Relaxed structures: Pb4SSe2Te

In Pb4SSe2Te, every Pb atom was replaced by Ge, Sn or Hg. Each began in the structure of Pb4SSe2Te, and the atoms and the lattice relaxed within its symmetry.

Ge4SSe2Te (Cm), relaxed in PBEsol (VASP):
{"group": "Cm", "cell": {"a": 13.494, "b": 3.951, "c": 6.8, "beta": 99.09}, "sites": [["Ge", "2a", 0.2434, 0.5, 0.2632], ["Ge", "2a", 0.2495, 0, 0.731], ["Ge", "2a", 0.4807, 0.5, 0.9861], ["Ge", "2a", 0.4868, 0, 0.4964], ["S", "2a", 0.3938, 0.5, 0.6332], ["Se", "2a", 0.1325, 0, 0.3813], ["Se", "2a", 0.3783, 0, 0.1289], ["Te", "2a", 0.1349, 0.5, 0.8798]]}

Hg4SSe2Te (Cm), held on the lattice of Pb4SSe2Te, relaxed in PBEsol (VASP):
{"group": "Cm", "cell": {"a": 14.393, "b": 4.339, "c": 7.503, "beta": 99.93}, "sites": [["Hg", "2a", 0.0067, 0.5, 0.4867], ["Hg", "2a", 0.2423, 0, 0.6956], ["Hg", "2a", 0.2703, 0.5, 0.3014], ["Hg", "2a", 0.4851, 0.5, 0.9803], ["S", "2a", 0.343, 0.5, 0.6965], ["Se", "2a", 0.1553, 0, 0.3246], ["Se", "2a", 0.3979, 0, 0.1863], ["Te", "2a", 0.0994, 0.5, 0.8286]]}
